Relaxed structures: MgZnSi2N4

In MgZnSi2N4, one N atom in 16 (site 4 of 4) was replaced by C or O. All runs used one cell of 32 atoms, in which the atoms and the lattice relaxed.

C substituting for N (site 4 of 4) in MgZnSi2N4 (Pc), 1 in 16, spin-polarized, relaxed in PBEsol:
32
Lattice="5.0575 5.2636 0.0373 -5.0472 5.2537 0.008 -5.0336 0.0226 6.3467" pbc="T T T"
N -0.815 4.199 0.65
N -0.725 9.487 0.693
Mg -0.032 0.915 0.79
Si -2.549 4.313 0.804
Mg -0.012 6.112 0.816
Si 2.579 4.352 0.857
N -2.979 6.018 0.975
N 2.101 6.036 1.022
N -3.028 3.385 2.207
N -2.996 8.637 2.237
Si -2.515 1.724 2.393
Zn -5.051 3.507 2.408
Zn 0.008 3.52 2.394
Si -2.506 6.961 2.395
N -0.77 1.651 2.584
N -0.765 6.877 2.587
N -3.297 1.053 3.797
N -3.285 6.302 3.818
Mg -2.505 4.376 3.93
Si -5.035 6.224 3.989
Si 0.015 6.227 4.001
Mg -2.572 9.648 4.004
N -5.529 4.538 4.14
N -0.425 4.526 4.169
N -5.57 1.894 5.355
N -5.49 7.149 5.404
Zn -7.532 7.049 5.532
Si -5.102 3.575 5.556
Zn -2.537 7.023 5.587
Si -5.028 8.832 5.603
C -3.298 3.613 5.794
N -3.288 8.916 5.784

O substituting for N (site 4 of 4) in MgZnSi2N4 (Pc), 1 in 16, relaxed in PBEsol:
32
Lattice="5.0186 5.2553 0.001 -5.0643 5.2986 0.0199 -5.0535 0.0344 6.3779" pbc="T T T"
N -0.833 9.494 0.62
N -0.825 4.224 0.653
Mg -0.043 0.892 0.79
Si -2.57 4.32 0.822
Si 2.513 4.337 0.829
Mg -0.036 6.15 0.823
N -3.012 6.015 0.987
N 2.07 6.018 1.005
N -3.039 3.382 2.223
N -3.07 8.648 2.175
Si -2.513 1.723 2.418
Zn -5.074 3.539 2.404
Zn -0.04 3.523 2.41
Si -2.543 6.979 2.381
N -0.772 1.636 2.586
N -0.805 6.911 2.587
N -3.299 1.062 3.826
N -3.302 6.331 3.811
Mg -2.577 4.383 3.99
Si -0.025 6.247 3.995
Si -5.044 6.253 3.995
Mg -2.648 9.665 3.969
N -0.48 4.546 4.166
N -5.547 4.563 4.157
N -5.518 1.951 5.399
N -5.495 7.164 5.416
Si -5.17 3.642 5.585
Zn -7.533 6.998 5.595
Zn -2.584 7.058 5.593
Si -5.102 8.862 5.586
O -3.474 3.943 5.806
N -3.357 8.952 5.78
